Relaxed structures: HfSiC2

The amount of As in strained HfSiC2 was varied, by putting it in place of one C atom (next to 1 Hf and 3 Si) in cells of 32 and 8 atoms. In each cell the atoms and the lattice normal to the strained plane relaxed.

As substituting for C (next to 1 Hf and 3 Si) in HfSiC2 (P63mc), under +0.8% of biaxial strain in the (0001) plane (on the ordered crystal's own axes), 6.25% As, relaxed in PBEsol:
{"group": "P3m1", "cell": {"a": 6.737, "c": 10.921}, "sites": [["As", "1a", 0, 0, 0.5152], ["C", "1a", 0, 0, 0.9744], ["C", "1b", "1/3", "2/3", 0.7615], ["C", "1c", "2/3", "1/3", 0.2609], ["C", "3d", 0.0015, 0.5007, 0.9875], ["C", "3d", 0.0048, 0.5024, 0.4763], ["C", "3d", 0.1641, 0.3282, 0.2574], ["C", "3d", 0.3553, 0.1776, 0.7673], ["Hf", "1a", 0, 0, 0.1809], ["Hf", "1a", 0, 0, 0.7637], ["Hf", "3d", 0.5003, 0.0005, 0.6855], ["Hf", "3d", 0.5008, 0.0016, 0.1914], ["Si", "1b", "1/3", "2/3", 0.9335], ["Si", "1c", "2/3", "1/3", 0.4311], ["Si", "3d", 0.1833, 0.3666, 0.4253], ["Si", "3d", 0.352, 0.176, 0.9382]]}

As substituting for C (next to 1 Hf and 3 Si) in HfSiC2 (P63mc), under +0.8% of biaxial strain in the (0001) plane (on the ordered crystal's own axes), 25% As, relaxed in PBEsol:
8
Lattice="3.3687 0 0 -1.6843 2.9174 0 0 0 11.9291" pbc="T T T"
Hf 0 0 2.057
C 0 1.945 2.888
Si 0 1.945 4.704
As 0 0 5.946
Hf 0 0 8.633
C 1.684 0.972 9.41
Si 1.684 0.972 11.264
C 0 0 11.785
